Relaxed structures: Zn6GaAl3O12

A uniaxial stress strained Zn6GaAl3O12 along [001]. Positive strain is tensile. Indices refer to the conventional cell of the ordered crystal (Cm). On the hexagonal axes of the simpler crystal in which Al and Ga aren't told apart, [001] is of the type <10-10>. The atoms and the rest of the lattice relaxed, so that the only stress is the imposed one.

Zn6GaAl3O12 (Cm), -2% uniaxial strain along [001], relaxed in PBE:
{"group": "Cm", "cell": {"a": 28.13, "b": 3.203, "c": 5.371, "beta": 94.02}, "sites": [["Al", "2a", 0.0024, 0.5, 0.5002], ["Al", "2a", 0.0026, 0, 0.0001], ["Al", "2a", 0.2037, 0.5, 0.5652], ["Ga", "2a", 0.2038, 0, 0.0687], ["O", "2a", 0.035, 0.5, 0.841], ["O", "2a", 0.035, 0, 0.3422], ["O", "2a", 0.1315, 0, 0.0371], ["O", "2a", 0.1338, 0.5, 0.5348], ["O", "2a", 0.2035, 0.5, 0.8951], ["O", "2a", 0.2035, 0, 0.4156], ["O", "2a", 0.2733, 0.5, 0.586], ["O", "2a", 0.2757, 0, 0.09], ["O", "2a", 0.3721, 0, 0.4653], ["O", "2a", 0.3721, 0.5, 0.9641], ["O", "2a", 0.4697, 0, 0.1589], ["O", "2a", 0.4697, 0.5, 0.6589], ["Zn", "2a", 0.1062, 0, 0.3688], ["Zn", "2a", 0.1063, 0.5, 0.8628], ["Zn", "2a", 0.3012, 0.5, 0.9341], ["Zn", "2a", 0.3013, 0, 0.4405], ["Zn", "2a", 0.3986, 0, 0.1353], ["Zn", "2a", 0.3989, 0.5, 0.6353]]}

Zn6GaAl3O12 (Cm), -1% uniaxial strain along [001], relaxed in PBE:
{"group": "Cm", "cell": {"a": 28.091, "b": 3.183, "c": 5.426, "beta": 93.87}, "sites": [["Al", "2a", 0.2963, 0, 0.4341], ["Al", "2a", 0.4974, 0.5, 0.9996], ["Al", "2a", 0.4976, 0, 0.4995], ["Ga", "2a", 0.2962, 0.5, 0.9307], ["O", "2a", 0.0302, 0, 0.3421], ["O", "2a", 0.0302, 0.5, 0.8422], ["O", "2a", 0.1278, 0.5, 0.5385], ["O", "2a", 0.1278, 0, 0.0396], ["O", "2a", 0.2243, 0.5, 0.9083], ["O", "2a", 0.2266, 0, 0.4122], ["O", "2a", 0.2965, 0.5, 0.5864], ["O", "2a", 0.2965, 0, 0.1067], ["O", "2a", 0.3663, 0, 0.4611], ["O", "2a", 0.3685, 0.5, 0.9588], ["O", "2a", 0.465, 0, 0.1575], ["O", "2a", 0.4651, 0.5, 0.6562], ["Zn", "2a", 0.1012, 0, 0.3659], ["Zn", "2a", 0.1015, 0.5, 0.8659], ["Zn", "2a", 0.1988, 0.5, 0.5615], ["Zn", "2a", 0.1988, 0, 0.0677], ["Zn", "2a", 0.3936, 0, 0.1358], ["Zn", "2a", 0.3938, 0.5, 0.6298]]}

Zn6GaAl3O12 (Cm), +1% uniaxial strain along [001], relaxed in PBE:
{"group": "Cm", "cell": {"a": 28.002, "b": 3.146, "c": 5.535, "beta": 93.59}, "sites": [["Al", "2a", 0.0025, 0.5, 0.5012], ["Al", "2a", 0.0025, 0, 0.0008], ["Al", "2a", 0.2037, 0.5, 0.5676], ["Ga", "2a", 0.2038, 0, 0.0707], ["O", "2a", 0.0349, 0, 0.3475], ["O", "2a", 0.035, 0.5, 0.8461], ["O", "2a", 0.1315, 0, 0.0489], ["O", "2a", 0.1336, 0.5, 0.5467], ["O", "2a", 0.2035, 0.5, 0.8903], ["O", "2a", 0.2036, 0, 0.4103], ["O", "2a", 0.2736, 0.5, 0.5911], ["O", "2a", 0.2758, 0, 0.0947], ["O", "2a", 0.3722, 0.5, 0.9532], ["O", "2a", 0.3723, 0, 0.4543], ["O", "2a", 0.4698, 0.5, 0.655], ["O", "2a", 0.4698, 0, 0.1547], ["Zn", "2a", 0.1064, 0, 0.373], ["Zn", "2a", 0.1066, 0.5, 0.8673], ["Zn", "2a", 0.301, 0.5, 0.9288], ["Zn", "2a", 0.3011, 0, 0.4348], ["Zn", "2a", 0.3983, 0, 0.1314], ["Zn", "2a", 0.3986, 0.5, 0.6314]]}

Zn6GaAl3O12 (Cm), +2% uniaxial strain along [001], relaxed in PBE:
{"group": "Cm", "cell": {"a": 27.953, "b": 3.128, "c": 5.59, "beta": 93.45}, "sites": [["Al", "2a", 0.2962, 0, 0.4316], ["Al", "2a", 0.4975, 0, 0.4984], ["Al", "2a", 0.4975, 0.5, 0.9991], ["Ga", "2a", 0.2962, 0.5, 0.9285], ["O", "2a", 0.0302, 0.5, 0.8473], ["O", "2a", 0.0302, 0, 0.3467], ["O", "2a", 0.1277, 0.5, 0.5493], ["O", "2a", 0.1278, 0, 0.0503], ["O", "2a", 0.2242, 0.5, 0.904], ["O", "2a", 0.2263, 0, 0.4074], ["O", "2a", 0.2964, 0.5, 0.591], ["O", "2a", 0.2964, 0, 0.1109], ["O", "2a", 0.3664, 0, 0.4496], ["O", "2a", 0.3685, 0.5, 0.9474], ["O", "2a", 0.465, 0, 0.1518], ["O", "2a", 0.4651, 0.5, 0.6502], ["Zn", "2a", 0.1016, 0, 0.3699], ["Zn", "2a", 0.1018, 0.5, 0.8701], ["Zn", "2a", 0.199, 0.5, 0.567], ["Zn", "2a", 0.1991, 0, 0.0729], ["Zn", "2a", 0.3933, 0, 0.1312], ["Zn", "2a", 0.3935, 0.5, 0.6256]]}

Zn6GaAl3O12 (Cm), +2% uniaxial strain along [001], other dimensions held, relaxed in PBE:
{"group": "Cm", "cell": {"a": 28.051, "b": 3.164, "c": 5.59, "beta": 93.81}, "sites": [["Al", "2a", 0.2963, 0, 0.432], ["Al", "2a", 0.4975, 0.5, 0.9995], ["Al", "2a", 0.4975, 0, 0.499], ["Ga", "2a", 0.2962, 0.5, 0.9291], ["O", "2a", 0.0301, 0.5, 0.8469], ["O", "2a", 0.0302, 0, 0.3464], ["O", "2a", 0.1277, 0.5, 0.5467], ["O", "2a", 0.1277, 0, 0.0478], ["O", "2a", 0.2241, 0.5, 0.9042], ["O", "2a", 0.2263, 0, 0.4077], ["O", "2a", 0.2964, 0, 0.1099], ["O", "2a", 0.2964, 0.5, 0.5898], ["O", "2a", 0.3664, 0, 0.4528], ["O", "2a", 0.3685, 0.5, 0.9508], ["O", "2a", 0.465, 0, 0.153], ["O", "2a", 0.4651, 0.5, 0.6514], ["Zn", "2a", 0.1017, 0, 0.3687], ["Zn", "2a", 0.1019, 0.5, 0.8687], ["Zn", "2a", 0.1992, 0.5, 0.5646], ["Zn", "2a", 0.1993, 0, 0.0703], ["Zn", "2a", 0.3932, 0, 0.1331], ["Zn", "2a", 0.3933, 0.5, 0.6276]]}
